Relaxed structures: Li2SrNb2O7

In Li2SrNb2O7, every Sr atom was replaced by Mg, Cd or Pb. Each began in the structure of Li2SrNb2O7, and the atoms and the lattice relaxed within its symmetry.

Li2MgNb2O7 (I4/mmm), unstable to distortion according to a learned potential, relaxed in PBE (VASP):
{"group": "I4/mmm", "cell": {"a": 3.928, "c": 18.291}, "sites": [["Li", "4d", 0, 0.5, 0.25], ["Mg", "2a", 0, 0, 0], ["Nb", "4e", 0, 0, 0.3896], ["O", "2b", 0, 0, 0.5], ["O", "4e", 0, 0, 0.2856], ["O", "8g", 0, 0.5, 0.0968]]}

Li2PbNb2O7 (I4/mmm), unstable to distortion according to a learned potential, relaxed in PBE (VASP):
{"group": "I4/mmm", "cell": {"a": 3.99, "c": 18.345}, "sites": [["Li", "4d", 0, 0.5, 0.25], ["Nb", "4e", 0, 0, 0.3832], ["O", "2b", 0, 0, 0.5], ["O", "4e", 0, 0, 0.2811], ["O", "8g", 0, 0.5, 0.1083], ["Pb", "2a", 0, 0, 0]]}

Li2CdNb2O7 (I4/mmm), held on the lattice of Li2SrNb2O7, relaxed in PBE (VASP):
{"group": "I4/mmm", "cell": {"a": 3.978, "c": 18.323}, "sites": [["Cd", "2a", 0, 0, 0], ["Li", "4d", 0, 0.5, 0.25], ["Nb", "4e", 0, 0, 0.3874], ["O", "2b", 0, 0, 0.5], ["O", "4e", 0, 0, 0.2843], ["O", "8g", 0, 0.5, 0.1024]]}
